Crystal record: Ag2TcFCl5 (I4mm)

This crystal was modelled from K2TcFCl5 (I4mm) by replacing K by Ag.

How was it computed?
Our DFT code relaxed the cell in r2SCAN, with our DFT code's soft PAW datasets, plane waves to 500 eV, Gaussian smearing of 0.1 eV. A copy was also relaxed with PBEsol (our DFT code) and the machine-learned potential SevenNet-0.

Computing times, on virtual CPUs of a shared AMD EPYC server
Method | k-points | One run
r2SCAN (our DFT code) | 6×6×6 | 70 s on 1 CPU
r2SCAN (VASP) | 6×6×6 | not given
PBEsol (our DFT code) | 6×6×6 | 51 s on 1 CPU
TASK (VASP) | 6×6×6 | not given
r2SCAN+SOC (our DFT code) | 6×6×6 | 2 min on 2 CPUs
SevenNet-0 | n/a | under 1 s on 1 CPU
One run is the wall time to compute the 9-atom cell from scratch, at fixed geometry with those k-points, plus any analysis of its bands, orbitals and charges, which differs between methods.

An atom moved by 1.5 Å as the cell relaxed, so its bonds may not be those that it was built with. The cell's proportions changed by 28% as it relaxed. A machine-learned potential finds that this structure, once disturbed, distorts and gains at least 53 meV per atom. The density of states is a broadened average over interpolated bands, and can be 20% or more from the value at the Fermi level itself.

What does the calculation predict?
Property | r2SCAN | PBEsol | SevenNet-0
Formation energy (eV/atom) | −0.825 | −0.658 | −0.724
Volume per atom (Å³) | 23.42 | 22.83 | 27.27
Density of states at E_F (states/eV per atom) | 0.90 | 0.92 | n/a
Highest phonon at Γ (cm⁻¹) | n/a | 604 | 485

It has no band gap in r2SCAN, and the states at the Fermi level are mainly Tc d. The hybrid HSE06 in our DFT code has no result, as its electronic state failed the program's own checks. The hybrid HSEsol in our DFT code has no result, as its electronic state failed the program's own checks.

What is known of its stability?
At 0 K, PBEsol finds it unstable, with imaginary vibration at the zone centre (down to 136i cm⁻¹).

Where are the atoms?
The crystal is tetragonal (I4mm). Its primitive cell in fractional coordinates:
a, b, c = 6.493, 6.493, 6.493 Å; α, β, γ = 109.43°, 109.43°, 109.55°
F 0.4476 0.4476 0
Cl 0.9954 0.9954 0
Cl 0.9161 0.469 0
Cl 0.9161 0.9161 0.4472
Cl 0.469 0.9161 0
Cl 0.469 0.469 0.5528
Ag 0.6883 0.1883 0.5
Ag 0.1883 0.6883 0.5
Tc 0.6967 0.6967 0